Relaxed structures: Ni4GeSi3

Biaxial strain was applied to Ni4GeSi3 in the (001) plane. Positive strain is tensile. Indices refer to the conventional cell of the ordered crystal (Pm). The atoms and the rest of the lattice relaxed, so that the only stress is the imposed one.

Ni4GeSi3 (Pm), -1% biaxial strain in the (001) plane, relaxed in PBEsol (VASP):
{"group": "Pm", "cell": {"a": 5.129, "b": 3.325, "c": 5.648, "beta": 90.01}, "sites": [["Ge", "1a", 0.1819, 0, 0.5853], ["Ni", "1a", 0.0066, 0, 0.1854], ["Ni", "1a", 0.5121, 0, 0.3057], ["Ni", "1b", 0.5002, 0.5, 0.6921], ["Ni", "1b", 0.9853, 0.5, 0.8187], ["Si", "1a", 0.6802, 0, 0.9187], ["Si", "1b", 0.3183, 0.5, 0.0816], ["Si", "1b", 0.8154, 0.5, 0.4125]]}

Ni4GeSi3 (Pm), -2% biaxial strain in the (001) plane, relaxed in PBEsol (VASP):
{"group": "Pm", "cell": {"a": 5.077, "b": 3.291, "c": 5.714, "beta": 90.04}, "sites": [["Ge", "1a", 0.1817, 0, 0.4171], ["Ni", "1a", 0.0067, 0, 0.814], ["Ni", "1a", 0.5117, 0, 0.6953], ["Ni", "1b", 0.5002, 0.5, 0.3067], ["Ni", "1b", 0.9861, 0.5, 0.182], ["Si", "1a", 0.6804, 0, 0.0792], ["Si", "1b", 0.3182, 0.5, 0.9203], ["Si", "1b", 0.815, 0.5, 0.5854]]}

Ni4GeSi3 (Pm), -3% biaxial strain in the (001) plane, relaxed in PBEsol (VASP):
{"group": "Pm", "cell": {"a": 5.025, "b": 3.258, "c": 5.781, "beta": 90.1}, "sites": [["Ge", "1a", 0.1817, 0, 0.4195], ["Ni", "1a", 0.0066, 0, 0.8132], ["Ni", "1a", 0.5112, 0, 0.6966], ["Ni", "1b", 0.5003, 0.5, 0.3052], ["Ni", "1b", 0.987, 0.5, 0.1828], ["Si", "1a", 0.6808, 0, 0.0772], ["Si", "1b", 0.318, 0.5, 0.9221], ["Si", "1b", 0.8144, 0.5, 0.5834]]}

Ni4GeSi3 (Pm), -3% biaxial strain in the (001) plane, other dimensions held, relaxed in PBEsol (VASP):
{"group": "Pm", "cell": {"a": 5.025, "b": 3.258, "c": 5.584, "beta": 90.07}, "sites": [["Ge", "1a", 0.1793, 0, 0.5848], ["Ni", "1a", 0.0085, 0, 0.1838], ["Ni", "1a", 0.5133, 0, 0.3079], ["Ni", "1b", 0.4985, 0.5, 0.69], ["Ni", "1b", 0.9842, 0.5, 0.82], ["Si", "1a", 0.6778, 0, 0.9191], ["Si", "1b", 0.3207, 0.5, 0.0814], ["Si", "1b", 0.8178, 0.5, 0.4129]]}
